Relaxed structures: ZnGeO3

Biaxial strain was applied to ZnGeO3 in the (0001) plane. Positive strain is tensile. Indices refer to the conventional cell of the ordered crystal (R3c). The atoms and the rest of the lattice relaxed, so that the only stress is the imposed one.

ZnGeO3 (R3c), -2% biaxial strain in the (0001) plane, relaxed in PBEsol (VASP):
{"group": "R3c", "cell": {"a": 4.934, "c": 13.304}, "sites": [["Ge", "6a", 0, 0, 0], ["O", "18b", 0.0535, 0.3464, 0.0726], ["Zn", "6a", 0, 0, 0.2796]]}

ZnGeO3 (R3c), -1% biaxial strain in the (0001) plane, relaxed in PBEsol (VASP):
{"group": "R3c", "cell": {"a": 4.984, "c": 13.196}, "sites": [["Ge", "6a", 0, 0, 0.4995], ["O", "18b", 0.0131, 0.3867, 0.2605], ["Zn", "6a", 0, 0, 0.2216]]}

ZnGeO3 (R3c), +1% biaxial strain in the (0001) plane, relaxed in PBEsol (VASP):
{"group": "R3c", "cell": {"a": 5.085, "c": 12.994}, "sites": [["Ge", "6a", 0, 0, 0.0014], ["O", "18b", 0.053, 0.3463, 0.0731], ["Zn", "6a", 0, 0, 0.2766]]}

ZnGeO3 (R3c), +2% biaxial strain in the (0001) plane, relaxed in PBEsol (VASP):
{"group": "R3c", "cell": {"a": 5.135, "c": 12.899}, "sites": [["Ge", "6a", 0, 0, 0.0017], ["O", "18b", 0.0528, 0.3462, 0.0732], ["Zn", "6a", 0, 0, 0.2759]]}

ZnGeO3 (R3c), +2% biaxial strain in the (0001) plane, other dimensions held, relaxed in PBEsol (VASP):
{"group": "R3c", "cell": {"a": 5.135, "c": 13.094}, "sites": [["Ge", "6a", 0, 0, 0.0017], ["O", "18b", 0.053, 0.3466, 0.0727], ["Zn", "6a", 0, 0, 0.2776]]}
